Monoclinic TaNbAsN from first principles

TaNbAsN was modelled from Nb2AsP (Cm; itself made from NbP by substitution) by making a 1 + 1 superlattice of Nb and Ta (100) planes ({001} on the underlying tetragonal axes), then replacing P by N.

VASP relaxed the cell in r2SCAN, with PBE PAW potentials (N, As, Nb_sv, Ta_pv), a 520 eV cutoff, Gaussian smearing of 0.1 eV. A copy was also relaxed with the machine-learned potential PET-MAD-S 1.6.

Computing times, on virtual CPUs of a shared Intel Xeon server
Method | k-points | One run
r2SCAN (VASP) | 7×7×4 | 3.6 min on 2 CPUs
PET-MAD-S 1.6 | n/a | under 1 s on 1 CPU
One run is the wall time to compute the 8-atom cell from scratch, at fixed geometry with those k-points, plus any analysis of its bands, orbitals and charges, which differs between methods.

The crystal is monoclinic (Cm). Its primitive cell in fractional coordinates:
a, b, c = 3.117, 5.908, 6.558 Å; α, β, γ = 75.01°, 90°, 74.7°
N 0.0802 0.8396 0.0499
N 0.8326 0.3347 0.16
As 0.0835 0.833 0.536
As 0.8317 0.3366 0.6618
Ta 0.491 0.018 0.2203
Ta 0.5132 0.9737 0.7955
Nb 0.25 0.4999 0.3345
Nb 0.2483 0.5034 0.9073

Nb has 3 As at 2.59 to 2.65 and 3 N at 2.28 to 2.35 Å.

At 0 K, PET-MAD-S 1.6 finds no imaginary vibration in a supercell of 16 atoms.

Formation energy (eV/atom): r2SCAN gives −0.764, PET-MAD-S 1.6 gives −0.808
Volume per atom (Å³): r2SCAN gives 14.03, PET-MAD-S 1.6 gives 13.97
Bulk modulus (GPa): PET-MAD-S 1.6 gives 216

It has no band gap in r2SCAN.